Trigonal InBN2 from first principles

The starting structure is that of BN (P6_3mc), with half of the B replaced by In in one ordered arrangement.

Structure relaxed by PBEsol in the program Quantum ESPRESSO. Also run on that structure: G0W0@PBE (VASP) and the hybrid HSE06@PBE (GPAW). Relaxed separately: the machine-learned potential SevenNet-l3i5.

Computing times, on virtual CPUs of a shared server
Method | k-points | One run
PBEsol (Quantum ESPRESSO) | 12×12×6 | 48 s on 1 CPU
revTPSS (VASP) | 12×12×6 | not given
HSE06@PBE (GPAW) | 6×6×3 | not given
G0W0@PBE (VASP) | 5×5×3 | not given
SevenNet-l3i5 | n/a | under 1 s on 1 CPU
One run is the wall time to compute the 4-atom cell from scratch, at fixed geometry with those k-points, plus any analysis of its bands, orbitals and charges, which differs between methods.

A machine-learned potential finds that this structure, once disturbed, distorts and gains at least 455 meV per atom. The G0W0@PBE gap is rough, as its k-mesh is coarse.

Property | Method and value
Band gap (eV) | PBEsol gives 0.81, G0W0@PBE gives 1.62, HSE06@PBE gives 1.92
Formation energy (eV/atom) | PBEsol gives 0.020, SevenNet-l3i5 gives 0.130
Volume per atom (Å³) | PBEsol gives 10.33, SevenNet-l3i5 gives 10.81
Harmonic-mean electron mass (m_e) | PBEsol gives 0.178
Harmonic-mean hole mass (m_e) | PBEsol gives 0.38
Highest TO phonon at Γ (cm⁻¹) | PBEsol gives 1138, SevenNet-l3i5 gives 1098

In PBEsol the gap is direct; the valence edge is mainly N p; the conduction edge is mainly In s, N s and N p.

At 0 K, PBEsol finds no imaginary vibration at the zone centre, though SevenNet-l3i5 finds it unstable against strain.

The crystal is trigonal (P3m1). Its primitive cell in POSCAR format:
InBN2
1.0
3.0346 0 0
-1.5173 2.6281 0
0 0 5.1813
B N In
1 2 1
Direct
0 0 0.9796
0 0 0.6984
0.6667 0.3333 0.0822
0.6667 0.3333 0.4898

In has 4 N at 2.06 to 2.11 Å; B has 4 N at 1.46 to 1.83 Å.